Crystal record: TiMoNi (I4mm)

TiMoNi was modelled from TiNbNi (I4mm) by replacing Nb by Mo.

r2SCAN: meta-GGA DFT, gave the structure
PBEsol: plane-wave DFT, relaxed for itself

Computing times, on virtual CPUs of a shared AMD EPYC server
Method | k-points | One run
r2SCAN | 14×14×14 | 48 s on 1 CPU
PBEsol | 14×14×14 | 40 s on 1 CPU
r2SCAN+rVV10 | 14×14×14 | 29 s on 1 CPU
HSE06 | 11×11×11 | 63 s on 4 CPUs
One run is the wall time to compute the 3-atom cell from scratch, at fixed geometry with those k-points, plus any analysis of its bands, orbitals and charges, which differs between methods.

The cell's proportions changed by 25% as it relaxed. The properties listed below are for a state with no moment on Ni. The plasma energy is the unscreened one, from the bands' slopes on the Fermi surface, which was sampled on a fine grid of its own, and not on the k-mesh. It is not the plasmon's energy, which is shifted by transitions between bands. Among metals that have been measured, Drude fits to optical data mostly come within 10% of such values for simple and noble metals. They are up to about 40% lower for transition metals and their compounds, and lower still for strongly correlated ones. The mean over directions is a root mean square. The resistivity is only the part that phonons cause in a perfect, ordered crystal, by the Boltzmann equation with harmonic phonons and no thermal expansion. In tests, half of 74 compounds measured 1.1 to 2 times r2SCAN's value, or 1.2 to 2.1 times PBEsol's, in part from their defects. A quarter measured more, carbides often several times as much, and a few about a third less than was computed. The mean over directions is the inverse of the mean conductivity, and is near a polycrystal's value.

data_TiMoNi
_symmetry_space_group_name_H-M 'I4mm'
_symmetry_Int_Tables_number 107
_cell_length_a 2.645
_cell_length_b 2.645
_cell_length_c 11.958
_cell_angle_alpha 90
_cell_angle_beta 90
_cell_angle_gamma 90
loop_
_atom_site_label
_atom_site_fract_x
_atom_site_fract_y
_atom_site_fract_z
Ti1 0 0 0.0073
Ni1 0 0 0.3536
Mo1 0 0 0.6967

Property | r2SCAN | PBEsol
Formation energy (eV/atom) | −0.104 | −0.141
Volume per atom (Å³) | 13.94 | 13.68
Resistivity from phonons at 300 K (mean over directions), in μΩ cm | 32.7 | 28.0
Drude plasma energy (mean over directions), in eV | 4.11 | 4.19

It has no band gap in r2SCAN, and the states at the Fermi level are mainly Ti d and Mo d. It has none in HSE06 either. The machine-learned potential SevenNet-0 disagrees on the formation energy, giving −0.278 eV/atom.

At 0 K, r2SCAN finds no imaginary vibration in a supercell of 375 atoms.